Relaxed structures: SiC

A uniaxial stress strained SiC along [1-100]. Positive strain is tensile. The atoms and the rest of the lattice relaxed, so that the only stress is the imposed one.

SiC (R3m), -1% uniaxial strain along [1-100], relaxed in PBE:
{"group": "Cm", "cell": {"a": 5.307, "b": 3.102, "c": 27.921, "beta": 93.65}, "sites": [["C", "2a", 0.025, 0, 0.0683], ["C", "2a", 0.0981, 0.5, 0.7953], ["C", "2a", 0.1105, 0, 0.341], ["C", "2a", 0.1591, 0.5, 0.9772], ["C", "2a", 0.2078, 0, 0.6137], ["C", "2a", 0.2201, 0.5, 0.1591], ["C", "2a", 0.2933, 0, 0.8865], ["C", "2a", 0.3419, 0.5, 0.5226], ["C", "2a", 0.403, 0.5, 0.7045], ["C", "2a", 0.4153, 0, 0.2499], ["C", "2a", 0.4762, 0, 0.4318], ["Si", "2a", 0.0012, 0, 0], ["Si", "2a", 0.0761, 0.5, 0.7272], ["Si", "2a", 0.0885, 0, 0.2728], ["Si", "2a", 0.1354, 0.5, 0.9091], ["Si", "2a", 0.184, 0, 0.5455], ["Si", "2a", 0.1981, 0.5, 0.091], ["Si", "2a", 0.2714, 0, 0.8182], ["Si", "2a", 0.3183, 0.5, 0.4545], ["Si", "2a", 0.3809, 0.5, 0.6364], ["Si", "2a", 0.3933, 0, 0.1818], ["Si", "2a", 0.4526, 0, 0.3637]]}

SiC (R3m), -0.5% uniaxial strain along [1-100], relaxed in PBE:
{"group": "Cm", "cell": {"a": 5.334, "b": 3.098, "c": 27.911, "beta": 93.66}, "sites": [["C", "2a", 0.0239, 0, 0.0684], ["C", "2a", 0.0983, 0.5, 0.7953], ["C", "2a", 0.1121, 0, 0.3411], ["C", "2a", 0.1591, 0.5, 0.9772], ["C", "2a", 0.2062, 0, 0.6138], ["C", "2a", 0.2199, 0.5, 0.1591], ["C", "2a", 0.2944, 0, 0.8865], ["C", "2a", 0.3414, 0.5, 0.5226], ["C", "2a", 0.4022, 0.5, 0.7045], ["C", "2a", 0.416, 0, 0.2499], ["C", "2a", 0.4768, 0, 0.4318], ["Si", "2a", 0.0006, 0, 0], ["Si", "2a", 0.0759, 0.5, 0.7272], ["Si", "2a", 0.0897, 0, 0.2727], ["Si", "2a", 0.1359, 0.5, 0.9091], ["Si", "2a", 0.1829, 0, 0.5454], ["Si", "2a", 0.1975, 0.5, 0.091], ["Si", "2a", 0.2721, 0, 0.8181], ["Si", "2a", 0.3182, 0.5, 0.4545], ["Si", "2a", 0.3798, 0.5, 0.6364], ["Si", "2a", 0.3936, 0, 0.1818], ["Si", "2a", 0.4536, 0, 0.3637]]}

SiC (R3m), +0.5% uniaxial strain along [1-100], relaxed in PBE:
{"group": "Cm", "cell": {"a": 5.387, "b": 3.092, "c": 27.891, "beta": 93.68}, "sites": [["C", "2a", 0.0222, 0.5, 0.5681], ["C", "2a", 0.0827, 0.5, 0.7501], ["C", "2a", 0.0992, 0, 0.2954], ["C", "2a", 0.1596, 0, 0.4773], ["C", "2a", 0.2035, 0.5, 0.1135], ["C", "2a", 0.2805, 0, 0.8409], ["C", "2a", 0.2969, 0.5, 0.3862], ["C", "2a", 0.3409, 0, 0.0228], ["C", "2a", 0.3848, 0.5, 0.6589], ["C", "2a", 0.4014, 0, 0.2046], ["C", "2a", 0.4782, 0.5, 0.9316], ["Si", "2a", 0.0005, 0, 0], ["Si", "2a", 0.0445, 0.5, 0.6364], ["Si", "2a", 0.1058, 0.5, 0.8183], ["Si", "2a", 0.1222, 0, 0.3637], ["Si", "2a", 0.1819, 0, 0.5456], ["Si", "2a", 0.2267, 0.5, 0.1819], ["Si", "2a", 0.3035, 0, 0.9091], ["Si", "2a", 0.3192, 0.5, 0.4546], ["Si", "2a", 0.3632, 0, 0.091], ["Si", "2a", 0.408, 0.5, 0.7273], ["Si", "2a", 0.4245, 0, 0.2729]]}

SiC (R3m), +1% uniaxial strain along [1-100], relaxed in PBE:
{"group": "Cm", "cell": {"a": 5.414, "b": 3.089, "c": 27.88, "beta": 93.69}, "sites": [["C", "2a", 0.0217, 0.5, 0.5681], ["C", "2a", 0.0821, 0.5, 0.75], ["C", "2a", 0.0998, 0, 0.2954], ["C", "2a", 0.1601, 0, 0.4773], ["C", "2a", 0.2025, 0.5, 0.1135], ["C", "2a", 0.2807, 0, 0.8408], ["C", "2a", 0.2983, 0.5, 0.3862], ["C", "2a", 0.3409, 0, 0.0228], ["C", "2a", 0.3834, 0.5, 0.6589], ["C", "2a", 0.4013, 0, 0.2046], ["C", "2a", 0.4792, 0.5, 0.9316], ["Si", "2a", 0.001, 0, 0], ["Si", "2a", 0.0436, 0.5, 0.6364], ["Si", "2a", 0.1055, 0.5, 0.8183], ["Si", "2a", 0.1232, 0, 0.3637], ["Si", "2a", 0.1819, 0, 0.5456], ["Si", "2a", 0.2261, 0.5, 0.1819], ["Si", "2a", 0.3041, 0, 0.9091], ["Si", "2a", 0.3202, 0.5, 0.4546], ["Si", "2a", 0.3628, 0, 0.091], ["Si", "2a", 0.407, 0.5, 0.7273], ["Si", "2a", 0.4247, 0, 0.2729]]}

SiC (R3m), +1% uniaxial strain along [1-100], other dimensions held, relaxed in PBE:
{"group": "Cm", "cell": {"a": 5.414, "b": 3.095, "c": 27.902, "beta": 93.71}, "sites": [["C", "2a", 0.0219, 0.5, 0.5681], ["C", "2a", 0.0823, 0.5, 0.75], ["C", "2a", 0.0996, 0, 0.2954], ["C", "2a", 0.1599, 0, 0.4773], ["C", "2a", 0.2029, 0.5, 0.1134], ["C", "2a", 0.2806, 0, 0.8408], ["C", "2a", 0.2978, 0.5, 0.3862], ["C", "2a", 0.3409, 0, 0.0228], ["C", "2a", 0.3839, 0.5, 0.6589], ["C", "2a", 0.4013, 0, 0.2046], ["C", "2a", 0.4789, 0.5, 0.9316], ["Si", "2a", 0.0008, 0, 0], ["Si", "2a", 0.0439, 0.5, 0.6364], ["Si", "2a", 0.1056, 0.5, 0.8183], ["Si", "2a", 0.1229, 0, 0.3637], ["Si", "2a", 0.1819, 0, 0.5456], ["Si", "2a", 0.2263, 0.5, 0.1819], ["Si", "2a", 0.3039, 0, 0.9091], ["Si", "2a", 0.3198, 0.5, 0.4546], ["Si", "2a", 0.3629, 0, 0.091], ["Si", "2a", 0.4073, 0.5, 0.7273], ["Si", "2a", 0.4246, 0, 0.2729]]}
